Computed properties of Ru2CoNi (Pmmm)

Ru2CoNi was modelled from Fe2CoNi (P2/m; itself made from Fe by substitution) by replacing Fe by Ru.

Method
Quantum ESPRESSO relaxed the cell in PBE, with GBRV 1.5 ultrasoft PBE pseudopotentials, cutoffs of 45 Ry for the orbitals and 360 Ry for the density, and Gaussian smearing of 0.1 eV. That geometry also served for r2SCAN (VASP).

Computing times, on virtual CPUs of a shared server
Method | k-points | One run
PBE (Quantum ESPRESSO) | 15×9×8 | 2.2 min on 16 CPUs
r2SCAN (VASP) | 15×9×8 | not given
One run is the wall time to compute the 4-atom cell from scratch, at fixed geometry with those k-points, plus any analysis of its bands, orbitals and charges, which differs between methods.

The cell's proportions changed by 41% as it relaxed. The density of states is a broadened average over interpolated bands, and can be 20% or more from the value at the Fermi level itself. The Fermi velocity is from interpolated bands, which at times puts it 10 to 20% too low. The spins were started parallel, and another order may lie lower.

Structure
The crystal is orthorhombic (Pmmm). Its primitive cell in POSCAR format:
Ru2CoNi
1.0
0 0.8727 2.4476
-3.6598 0 0
0 -5.7585 -0.7057
Ru Co Ni
2 1 1
Direct
0.7482 0.5 0.2482
0.2518 0.5 0.7518
0 0 0
0.5 0 0.5

Stability
In PBE it is unstable against its elements.

Properties
Formation energy (eV/atom): PBE gives 0.174
Spin moment per atom (μB): PBE gives 0.37, r2SCAN gives 0.59
Volume per atom (Å³): PBE gives 12.33
Density of states at E_F (states/eV per atom): PBE gives 1.28, r2SCAN gives 1.13
Mean Fermi velocity (10⁵ m/s): PBE gives 3.4, r2SCAN gives 3.5

It has no band gap in PBE, and the states at the Fermi level are mainly Ru d and Co d. The machine-learned potential SevenNet-0 has no result, as it relaxes the parent to another structure.